Relaxed structures: UCo6Ge6

In UCo6Ge6, every Co atom was replaced by Fe, Ni or Ir. Each began in the structure of UCo6Ge6, and the atoms and the lattice relaxed within its symmetry.

UCo6Ge6 (P6/mmm), spin-polarized, unstable to distortion according to a learned potential, relaxed in rVV10:
{"group": "P6/mmm", "cell": {"a": 5.15, "c": 7.943}, "sites": [["Co", "6i", 0, 0.5, 0.2511], ["Ge", "2c", "1/3", "2/3", 0], ["Ge", "2d", "1/3", "2/3", 0.5], ["Ge", "2e", 0, 0, 0.3467], ["U", "1a", 0, 0, 0]]}

UCo6Ge6 (P6/mmm), spin-polarized, unstable to distortion according to a learned potential, relaxed in HSE06 (doubtful):
{"group": "P6/mmm", "cell": {"a": 5.067, "c": 7.752}, "sites": [["Co", "6i", 0, 0.5, 0.2509], ["Ge", "2c", "1/3", "2/3", 0], ["Ge", "2d", "1/3", "2/3", 0.5], ["Ge", "2e", 0, 0, 0.3467], ["U", "1a", 0, 0, 0]]}

UFe6Ge6 (P6/mmm), spin-polarized, relaxed in rVV10 (doubtful):
{"group": "P6/mmm", "cell": {"a": 5.145, "c": 8.205}, "sites": [["Fe", "6i", 0, 0.5, 0.2498], ["Ge", "2c", "1/3", "2/3", 0], ["Ge", "2d", "1/3", "2/3", 0.5], ["Ge", "2e", 0, 0, 0.3472], ["U", "1a", 0, 0, 0]]}

UFe6Ge6 (P6/mmm), spin-polarized, relaxed in r2SCAN (doubtful):
{"group": "P6/mmm", "cell": {"a": 5.134, "c": 8.214}, "sites": [["Fe", "6i", 0, 0.5, 0.2509], ["Ge", "2c", "1/3", "2/3", 0], ["Ge", "2d", "1/3", "2/3", 0.5], ["Ge", "2e", 0, 0, 0.3473], ["U", "1a", 0, 0, 0]]}

UFe6Ge6 (P6/mmm), spin-polarized, relaxed in HSE06 (doubtful):
{"group": "P6/mmm", "cell": {"a": 5.178, "c": 8.34}, "sites": [["Fe", "6i", 0, 0.5, 0.2497], ["Ge", "2c", "1/3", "2/3", 0], ["Ge", "2d", "1/3", "2/3", 0.5], ["Ge", "2e", 0, 0, 0.3483], ["U", "1a", 0, 0, 0]]}

UNi6Ge6 (P6/mmm), spin-polarized, relaxed in rVV10:
{"group": "P6/mmm", "cell": {"a": 5.229, "c": 8.012}, "sites": [["Ge", "2c", "1/3", "2/3", 0], ["Ge", "2d", "1/3", "2/3", 0.5], ["Ge", "2e", 0, 0, 0.3464], ["Ni", "6i", 0, 0.5, 0.2503], ["U", "1a", 0, 0, 0]]}

UNi6Ge6 (P6/mmm), spin-polarized, relaxed in r2SCAN:
{"group": "P6/mmm", "cell": {"a": 5.139, "c": 7.867}, "sites": [["Ge", "2c", "1/3", "2/3", 0], ["Ge", "2d", "1/3", "2/3", 0.5], ["Ge", "2e", 0, 0, 0.3469], ["Ni", "6i", 0, 0.5, 0.2519], ["U", "1a", 0, 0, 0]]}

UNi6Ge6 (P6/mmm), spin-polarized, relaxed in HSE06 (doubtful):
{"group": "P6/mmm", "cell": {"a": 5.118, "c": 7.933}, "sites": [["Ge", "2c", "1/3", "2/3", 0], ["Ge", "2d", "1/3", "2/3", 0.5], ["Ge", "2e", 0, 0, 0.3464], ["Ni", "6i", 0, 0.5, 0.2514], ["U", "1a", 0, 0, 0]]}

UIr6Ge6 (P6/mmm), spin-polarized, not the ground state, unstable to distortion according to a learned potential, relaxed in rVV10:
{"group": "P6/mmm", "cell": {"a": 5.619, "c": 8.063}, "sites": [["Ge", "2c", "1/3", "2/3", 0], ["Ge", "2d", "1/3", "2/3", 0.5], ["Ge", "2e", 0, 0, 0.3442], ["Ir", "6i", 0, 0.5, 0.2506], ["U", "1a", 0, 0, 0]]}

UIr6Ge6 (P6/mmm), spin-polarized, not the ground state, unstable to distortion according to a learned potential, relaxed in r2SCAN:
{"group": "P6/mmm", "cell": {"a": 5.527, "c": 7.92}, "sites": [["Ge", "2c", "1/3", "2/3", 0], ["Ge", "2d", "1/3", "2/3", 0.5], ["Ge", "2e", 0, 0, 0.3445], ["Ir", "6i", 0, 0.5, 0.2517], ["U", "1a", 0, 0, 0]]}

UIr6Ge6 (P6/mmm), spin-polarized, not the ground state, unstable to distortion according to a learned potential, relaxed in HSE06:
{"group": "P6/mmm", "cell": {"a": 5.507, "c": 7.89}, "sites": [["Ge", "2c", "1/3", "2/3", 0], ["Ge", "2d", "1/3", "2/3", 0.5], ["Ge", "2e", 0, 0, 0.3445], ["Ir", "6i", 0, 0.5, 0.2507], ["U", "1a", 0, 0, 0]]}
